Relaxed structures: Nb2O5

A uniaxial stress strained Nb2O5 along [001]. Positive strain is tensile. The atoms and the rest of the lattice relaxed, so that the only stress is the imposed one.

Nb2O5 (C2/m), relaxed in r2SCAN+D3(BJ) (our DFT code):
{"group": "C2/m", "cell": {"a": 8.21, "b": 6.866, "c": 5.207, "beta": 127.13}, "sites": [["Nb", "4i", 0.2226, 0.5, 0.6259], ["O", "2a", 0, 0, 0], ["O", "4f", 0.25, 0.25, 0.5], ["O", "4i", 0.0868, 0.5, 0.8]]}

Nb2O5 (C2/m), relaxed in MS-B86bl (VASP) (doubtful: it relaxed to a cell whose proportions differ from the given one's by over 8%):
{"group": "C2/m", "cell": {"a": 8.537, "b": 6.687, "c": 5.861, "beta": 130.06}, "sites": [["Nb", "4i", 0.2249, 0.5, 0.6303], ["O", "2a", 0, 0, 0], ["O", "4f", 0.25, 0.25, 0.5], ["O", "4i", 0.0902, 0.5, 0.7747]]}

Nb2O5 (C2/m), +1% uniaxial strain along [001], relaxed in r2SCAN (our DFT code):
{"group": "C2/m", "cell": {"a": 8.372, "b": 6.763, "c": 5.54, "beta": 128.7}, "sites": [["Nb", "4i", 0.2234, 0.5, 0.6284], ["O", "2a", 0, 0, 0], ["O", "4f", 0.25, 0.25, 0.5], ["O", "4i", 0.0874, 0.5, 0.7855]]}

Nb2O5 (C2/m), +1% uniaxial strain along [001], relaxed in PBEsol (our DFT code):
{"group": "C2/m", "cell": {"a": 8.472, "b": 6.695, "c": 5.744, "beta": 130.14}, "sites": [["Nb", "4i", 0.2217, 0.5, 0.6257], ["O", "2a", 0, 0, 0], ["O", "4f", 0.25, 0.25, 0.5], ["O", "4i", 0.0884, 0.5, 0.7785]]}

Nb2O5 (C2/m), +1% uniaxial strain along [001], relaxed in MS-B86bl (VASP) (doubtful: it relaxed to a cell whose proportions differ from the given one's by over 8%):
{"group": "C2/m", "cell": {"a": 8.574, "b": 6.668, "c": 5.921, "beta": 130.43}, "sites": [["Nb", "4i", 0.2247, 0.5, 0.6301], ["O", "2a", 0, 0, 0], ["O", "4f", 0.25, 0.25, 0.5], ["O", "4i", 0.0907, 0.5, 0.7729]]}

Nb2O5 (C2/m), +2% uniaxial strain along [001], relaxed in r2SCAN (our DFT code):
{"group": "C2/m", "cell": {"a": 8.403, "b": 6.744, "c": 5.595, "beta": 129.02}, "sites": [["Nb", "4i", 0.2233, 0.5, 0.6285], ["O", "2a", 0, 0, 0], ["O", "4f", 0.25, 0.25, 0.5], ["O", "4i", 0.0877, 0.5, 0.7835]]}

Nb2O5 (C2/m), +2% uniaxial strain along [001], relaxed in PBEsol (our DFT code):
{"group": "C2/m", "cell": {"a": 8.507, "b": 6.676, "c": 5.801, "beta": 130.49}, "sites": [["Nb", "4i", 0.2216, 0.5, 0.6256], ["O", "2a", 0, 0, 0], ["O", "4f", 0.25, 0.25, 0.5], ["O", "4i", 0.0889, 0.5, 0.7768]]}

Nb2O5 (C2/m), +2% uniaxial strain along [001], relaxed in MS-B86bl (VASP) (doubtful: it relaxed to a cell whose proportions differ from the given one's by over 8%):
{"group": "C2/m", "cell": {"a": 8.61, "b": 6.649, "c": 5.979, "beta": 130.8}, "sites": [["Nb", "4i", 0.2246, 0.5, 0.6298], ["O", "2a", 0, 0, 0], ["O", "4f", 0.25, 0.25, 0.5], ["O", "4i", 0.0912, 0.5, 0.7712]]}

Nb2O5 (C2/m), +3% uniaxial strain along [001], relaxed in r2SCAN (our DFT code) (doubtful: two programs disagree under PBEsol):
{"group": "C2/m", "cell": {"a": 8.435, "b": 6.726, "c": 5.65, "beta": 129.34}, "sites": [["Nb", "4i", 0.2233, 0.5, 0.6285], ["O", "2a", 0, 0, 0], ["O", "4f", 0.25, 0.25, 0.5], ["O", "4i", 0.0881, 0.5, 0.7816]]}

Nb2O5 (C2/m), +3% uniaxial strain along [001], relaxed in PBEsol (our DFT code) (doubtful: two programs disagree under PBEsol):
{"group": "C2/m", "cell": {"a": 8.542, "b": 6.658, "c": 5.857, "beta": 130.83}, "sites": [["Nb", "4i", 0.2215, 0.5, 0.6254], ["O", "2a", 0, 0, 0], ["O", "4f", 0.25, 0.25, 0.5], ["O", "4i", 0.0895, 0.5, 0.7751]]}

Nb2O5 (C2/m), +3% uniaxial strain along [001], relaxed in r2SCAN+D3(BJ) (our DFT code):
{"group": "C2/m", "cell": {"a": 8.282, "b": 6.808, "c": 5.365, "beta": 127.89}, "sites": [["Nb", "4i", 0.2229, 0.5, 0.6274], ["O", "2a", 0, 0, 0], ["O", "4f", 0.25, 0.25, 0.5], ["O", "4i", 0.0868, 0.5, 0.793]]}

Nb2O5 (C2/m), +3% uniaxial strain along [001], relaxed in MS-B86bl (VASP) (doubtful: it relaxed to a cell whose proportions differ from the given one's by over 8%):
{"group": "C2/m", "cell": {"a": 8.648, "b": 6.63, "c": 6.038, "beta": 131.16}, "sites": [["Nb", "4i", 0.2244, 0.5, 0.6296], ["O", "2a", 0, 0, 0], ["O", "4f", 0.25, 0.25, 0.5], ["O", "4i", 0.0917, 0.5, 0.7696]]}

Nb2O5 (C2/m), +3% uniaxial strain along [001], other dimensions held, relaxed in r2SCAN (our DFT code):
{"group": "C2/m", "cell": {"a": 8.44, "b": 6.782, "c": 5.65, "beta": 129.22}, "sites": [["Nb", "4i", 0.2238, 0.5, 0.6275], ["O", "2a", 0, 0, 0], ["O", "4f", 0.25, 0.25, 0.5], ["O", "4i", 0.0888, 0.5, 0.7807]]}

Nb2O5 (C2/m), +3% uniaxial strain along [001], other dimensions held, relaxed in PBEsol (our DFT code):
{"group": "C2/m", "cell": {"a": 8.543, "b": 6.713, "c": 5.858, "beta": 130.64}, "sites": [["Nb", "4i", 0.2221, 0.5, 0.6249], ["O", "2a", 0, 0, 0], ["O", "4f", 0.25, 0.25, 0.5], ["O", "4i", 0.0897, 0.5, 0.7738]]}

Nb2O5 (C2/m), +3% uniaxial strain along [001], other dimensions held, relaxed in MS-B86bl (VASP) (doubtful: it relaxed to a cell whose proportions differ from the given one's by over 8%):
{"group": "C2/m", "cell": {"a": 8.647, "b": 6.686, "c": 6.038, "beta": 130.92}, "sites": [["Nb", "4i", 0.2253, 0.5, 0.6295], ["O", "2a", 0, 0, 0], ["O", "4f", 0.25, 0.25, 0.5], ["O", "4i", 0.092, 0.5, 0.7684]]}
